Monoclinic ZnCd2Hg2Se2Te3 from first principles

ZnCd2Hg2Se2Te3 was built from Cd3Hg2Se2Te3 (Cm; itself made from CdTe by substitution) by replacing 33.3% of the Cd by Zn in an ordered pattern.

VASP relaxed the cell in HSE06, with PBE PAW potentials (Zn, Se, Cd, Te_GW, Hg), a 450 eV cutoff, Gaussian smearing of 0.02 eV, 25% exact exchange screened at 0.2 1/Å, and energies, forces and stresses corrected to twice the k-points along each axis by r2SCAN's change. A copy was also relaxed with r2SCAN (VASP).

Computing times, on virtual CPUs of a shared Intel Xeon server
Method | k-points | One run
HSE06 (VASP) | 3×3×3 | 6.7 min on 16 CPUs
r2SCAN (VASP) | 6×6×6 | 3.7 min on 16 CPUs
OFR2 (VASP) | 6×6×6 | 2.4 min on 12 CPUs
revM06 (VASP) | 3×3×3 | 5.9 min on 16 CPUs
One run is the wall time to compute the 10-atom cell from scratch, at fixed geometry with those k-points, plus any analysis of its bands, orbitals and charges, which differs between methods. Semilocal runs correct the energies, forces and stresses of HSE06 (VASP) for a coarse k-mesh, and a single run's time leaves them out.

Spin-orbit coupling is left out of the properties listed below, though the crystal holds Hg and Te. The HSE06 k-mesh is coarse, which can put its gap about 0.1 eV off.

The crystal is monoclinic (Cm). Its primitive cell in fractional coordinates:
a, b, c = 4.472, 7.703, 10.018 Å; α, β, γ = 74.93°, 102.9°, 106.88°
Se 0.9946 0.758 0.2312
Se 0.1923 0.3349 0.0497
Zn 0.0119 0.0083 0.0155
Cd 0.2037 0.5942 0.8132
Cd 0.3989 0.1879 0.6098
Te 0.4151 0.9526 0.8775
Te 0.6012 0.5562 0.6463
Te 0.797 0.1513 0.4427
Hg 0.5878 0.7966 0.3791
Hg 0.7975 0.41 0.1851

Property | HSE06 | r2SCAN
Band gap (eV) | 0.77 | 0.33
Formation energy (eV/atom) | −0.493 | −0.449
Volume per atom (Å³) | 31.48 | 31.40

In HSE06 the valence edge is mainly Te p and Se p. revM06 typically makes a semiconductor's gap 1.3 eV too wide. The hybrid revM06 in the program VASP disagrees on the band gap, giving 2.03 eV. PBEsol in the program VASP disagrees on the band gap, giving 0.00 eV.

At 0 K, the machine-learned potential PET-OMAD-S finds no imaginary vibration in a supercell of 80 atoms. Its HSE06 energy of mixing from Cd3Hg2Se2Te3 and Zn3Hg2Se2Te3 in the Cm structure is +3 meV/atom.